Hexagonal RbKLiP from first principles

This crystal was built from RbKNaSb (P63mc) by replacing Sb by P, then replacing Na by Li.

How was it computed?
The geometry is from PBEsol (our DFT code, 420 eV cutoff) under symmetry constraints. Values from the hybrid HSE06 (our DFT code), the machine-learned potential PET-OMat-S and the hybrid HISS (our DFT code) follow a separate relaxation.

Computing times, on virtual CPUs of a shared AMD EPYC server
Method | k-points | One run
PBEsol (our DFT code) | 8×8×3 | 25 s on 1 CPU
HSE06 (our DFT code) | 8×8×3 | 44 s on 4 CPUs
HISS (our DFT code) | 8×8×3 | 40 s on 4 CPUs
PET-OMat-S | n/a | under 1 s on 1 CPU
One run is the wall time to compute the 8-atom cell from scratch, at fixed geometry with those k-points, plus any analysis of its bands, orbitals and charges, which differs between methods.

The cell's proportions changed by 37% as it relaxed. The formation energy's elemental references include orthorhombic P. HISS is a doubly range-separated hybrid on PBE, with exact exchange only at middle range.

Where are the atoms?
Hexagonal, P63mc (No. 186), with a = 4.706 Å, c = 13.174 Å
Li 2a (0, 0, 0.1712)
K 2b (1/3, 2/3, 0.2999)
Rb 2b (1/3, 2/3, 0.0210)
P 2b (2/3, 1/3, 0.1716)

What does the calculation predict?
Band gap (eV): PBEsol gives 0.02, HSE06 gives 0.75, HISS gives 1.17
Formation energy (eV/atom): PBEsol gives −0.313, HSE06 gives −0.335, PET-OMat-S gives −0.311
Volume per atom (Å³): PBEsol gives 31.59, HSE06 gives 31.31, PET-OMat-S gives 33.40, HISS gives 30.43
Bulk modulus (GPa): HSE06 gives 9, PET-OMat-S gives 10, HISS gives 11
Harmonic-mean electron mass (m_e): HSE06 gives 0.197, HISS gives 0.237
Harmonic-mean hole mass (m_e): HSE06 gives 0.94, HISS gives 0.98

The PBEsol gap is so narrow that the bands may be crossed or inverted. SOGGA11 in the program VASP has no result, as it relaxes the crystal to another structure. Local-orbital PBEsol in the program SIESTA has no result, as it relaxes the crystal to another structure.

What is known of its stability?
At 0 K, PBEsol finds almost no stiffness against one strain, though HSE06 finds no imaginary vibration at the zone centre.